Relaxed structures: Mg5CdS6

Films of Mg5CdS6 with (010) faces were cut to different thicknesses. Each has the bulk's composition, and bare surfaces. Indices refer to the conventional cell of the ordered crystal (C2/m). On the cubic axes of the simpler crystal in which Mg and Cd aren't told apart, (010) is of the type {110}. The in-plane lattice was held at the bulk's, and all atoms relaxed.

The (010) surface of Mg5CdS6 (C2/m), 5.5 Å film, relaxed in HSE06:
12
Lattice="6.4234 -0.0006 0 -2.1471 6.0559 0 0 0 16.7684" pbc="T T F"
S 4.302 1.544 6.486
S -0.026 4.512 6.486
Mg 0 0 6.729
Mg 2.138 3.028 6.729
Cd 3.212 0 8.384
S 0.993 1.568 8.384
Mg -1.074 3.028 8.384
S 3.283 4.488 8.384
Mg 0 0 10.04
Mg 2.138 3.028 10.04
S 4.302 1.544 10.283
S -0.026 4.512 10.283

The (010) surface of Mg5CdS6 (C2/m), 5.5 Å film, relaxed in PBEsol:
12
Lattice="6.3997 0 0 -2.1386 6.0335 0 0 0 16.7684" pbc="T T F"
S 4.284 1.536 6.492
S -0.023 4.498 6.492
Mg 0 0 6.72
Mg 2.131 3.017 6.72
Cd 3.2 0 8.384
S 0.995 1.558 8.384
Mg -1.069 3.017 8.384
S 3.266 4.475 8.384
Mg 0 0 10.048
Mg 2.131 3.017 10.048
S 4.284 1.536 10.277
S -0.023 4.498 10.277

The (010) surface of Mg5CdS6 (C2/m), 5.5 Å film, relaxed in r2SCAN:
12
Lattice="6.4334 -0.0004 0 -2.1503 6.0654 0 0 0 16.7684" pbc="T T F"
S 4.308 1.546 6.483
S -0.025 4.519 6.483
Mg 0 0 6.725
Mg 2.142 3.032 6.724
Cd 3.217 0 8.384
S 0.995 1.57 8.384
Mg -1.075 3.033 8.384
S 3.288 4.495 8.384
Mg 0 0 10.044
Mg 2.142 3.032 10.044
S 4.308 1.546 10.285
S -0.025 4.519 10.285

The (010) surface of Mg5CdS6 (C2/m), 11.1 Å film, relaxed in HSE06:
24
Lattice="6.4234 -0.0006 0 -2.1471 6.0559 0 0 0 22.3105" pbc="T T F"
S 4.314 1.564 6.401
S -0.038 4.492 6.401
Mg 0 0 6.817
Mg 2.138 3.028 6.821
Cd 3.212 0 8.106
Mg -1.074 3.028 8.166
S 1.005 1.557 8.402
S 3.271 4.498 8.402
S 4.285 1.532 10.226
S -0.009 4.523 10.226
Mg 0 0 10.357
Mg 2.138 3.028 10.384
Mg 3.212 0 11.927
Mg -1.074 3.028 11.954
S 1.064 1.496 12.084
S 3.212 4.56 12.084
S 4.345 1.47 13.909
S -0.069 4.585 13.909
Mg 0 0 14.145
Cd 2.138 3.028 14.205
Mg 3.212 0 15.49
Mg -1.074 3.028 15.493
S 1.036 1.464 15.91
S 3.24 4.591 15.91

The (010) surface of Mg5CdS6 (C2/m), 11.1 Å film, relaxed in PBEsol:
24
Lattice="6.3997 0 0 -2.1386 6.0335 0 0 0 22.3105" pbc="T T F"
S 4.299 1.559 6.423
S -0.038 4.475 6.423
Mg 0 0 6.825
Mg 2.131 3.017 6.827
Cd 3.2 0 8.126
Mg -1.069 3.017 8.203
S 1.01 1.547 8.426
S 3.251 4.486 8.426
S 4.269 1.523 10.219
S -0.008 4.51 10.219
Mg 0 0 10.352
Mg 2.131 3.017 10.377
Mg 3.2 0 11.933
Mg -1.069 3.017 11.959
S 1.061 1.493 12.091
S 3.2 4.54 12.091
S 4.321 1.47 13.884
S -0.06 4.564 13.884
Mg 0 0 14.107
Cd 2.131 3.017 14.185
Mg 3.2 0 15.483
Mg -1.069 3.017 15.485
S 1.031 1.458 15.887
S 3.23 4.575 15.887

The (010) surface of Mg5CdS6 (C2/m), 11.1 Å film, relaxed in r2SCAN:
24
Lattice="6.4334 -0.0004 0 -2.1503 6.0654 0 0 0 22.3105" pbc="T T F"
S 4.319 1.563 6.402
S -0.036 4.502 6.402
Mg 0 0 6.806
Mg 2.142 3.032 6.81
Cd 3.217 0 8.122
Mg -1.075 3.033 8.168
S 1.006 1.56 8.396
S 3.277 4.505 8.396
S 4.292 1.533 10.229
S -0.009 4.532 10.229
Mg 0 0 10.348
Mg 2.142 3.032 10.373
Mg 3.217 0 11.937
Mg -1.075 3.033 11.963
S 1.066 1.499 12.082
S 3.217 4.566 12.082
S 4.352 1.472 13.914
S -0.069 4.593 13.914
Mg 0 0 14.142
Cd 2.142 3.032 14.189
Mg 3.217 0 15.501
Mg -1.075 3.033 15.504
S 1.04 1.47 15.909
S 3.244 4.595 15.909

The (010) surface of Mg5CdS6 (C2/m), 16.6 Å film, relaxed in HSE06:
36
Lattice="6.4234 -0.0006 0 -2.1471 6.0559 0 0 0 27.8525" pbc="T T F"
S 4.311 1.56 6.41
S -0.034 4.495 6.41
Mg 0 0 6.79
Mg 2.138 3.028 6.795
Cd 3.212 0 8.14
Mg -1.074 3.028 8.189
S 1.002 1.558 8.381
S 3.274 4.497 8.381
S 4.281 1.535 10.238
S -0.005 4.52 10.238
Mg 0 0 10.277
Mg 2.138 3.028 10.314
Mg 3.212 0 12.026
S 1.054 1.483 12.038
Mg -1.074 3.028 12.047
S 3.222 4.573 12.038
Mg 0 0 13.926
S 4.33 1.479 13.926
Cd 2.138 3.028 13.926
S -0.053 4.577 13.926
Mg 3.212 0 15.826
S 1.054 1.483 15.815
Mg -1.074 3.028 15.805
S 3.222 4.573 15.815
Mg 2.138 3.028 17.539
Mg 0 0 17.575
S 4.281 1.535 17.614
S -0.005 4.52 17.614
S 1.002 1.558 19.472
S 3.274 4.497 19.472
Cd 3.212 0 19.712
Mg -1.074 3.028 19.663
Mg 0 0 21.063
Mg 2.138 3.028 21.058
S 4.311 1.56 21.442
S -0.034 4.495 21.442

The (010) surface of Mg5CdS6 (C2/m), 16.6 Å film, relaxed in PBEsol:
36
Lattice="6.3997 0 0 -2.1386 6.0335 0 0 0 27.8525" pbc="T T F"
S 4.296 1.555 6.442
S -0.035 4.479 6.442
Mg 0 0 6.806
Mg 2.131 3.017 6.809
Cd 3.2 0 8.169
Mg -1.069 3.017 8.234
S 1.007 1.549 8.411
S 3.254 4.485 8.411
S 4.266 1.526 10.244
S -0.005 4.508 10.244
Mg 0 0 10.284
Mg 2.131 3.017 10.321
Mg 3.2 0 12.037
S 1.05 1.48 12.052
Mg -1.069 3.017 12.059
S 3.211 4.553 12.052
Mg 0 0 13.926
S 4.305 1.478 13.926
Cd 2.131 3.017 13.926
S -0.044 4.556 13.926
Mg 3.2 0 15.815
S 1.05 1.48 15.8
Mg -1.069 3.017 15.794
S 3.211 4.553 15.8
Mg 2.131 3.017 17.531
Mg 0 0 17.568
S 4.266 1.526 17.608
S -0.005 4.508 17.608
S 1.007 1.549 19.441
S 3.254 4.485 19.441
Mg -1.069 3.017 19.619
Cd 3.2 0 19.683
Mg 0 0 21.047
Mg 2.131 3.017 21.044
S 4.296 1.555 21.41
S -0.035 4.479 21.41

The (010) surface of Mg5CdS6 (C2/m), 16.6 Å film, relaxed in r2SCAN:
36
Lattice="6.4334 -0.0004 0 -2.1503 6.0654 0 0 0 27.8525" pbc="T T F"
S 4.316 1.56 6.405
S -0.033 4.505 6.405
Mg 0 0 6.776
Mg 2.142 3.032 6.781
Cd 3.217 0 8.148
Mg -1.075 3.033 8.185
S 1.004 1.561 8.372
S 3.279 4.504 8.372
S 4.288 1.537 10.234
S -0.005 4.528 10.234
Mg 0 0 10.268
Mg 2.142 3.032 10.304
Mg 3.217 0 12.026
S 1.055 1.486 12.035
Mg -1.075 3.033 12.046
S 3.228 4.579 12.035
Mg 0 0 13.926
S 4.335 1.482 13.926
Cd 2.142 3.032 13.926
S -0.052 4.583 13.926
Mg 3.217 0 15.827
S 1.055 1.486 15.818
Mg -1.075 3.033 15.806
S 3.228 4.579 15.818
Mg 2.142 3.032 17.549
Mg 0 0 17.584
S 4.288 1.537 17.619
S -0.005 4.528 17.619
S 1.004 1.561 19.481
S 3.279 4.504 19.481
Cd 3.217 0 19.705
Mg -1.075 3.033 19.668
Mg 0 0 21.077
Mg 2.142 3.032 21.072
S 4.316 1.56 21.448
S -0.033 4.505 21.448
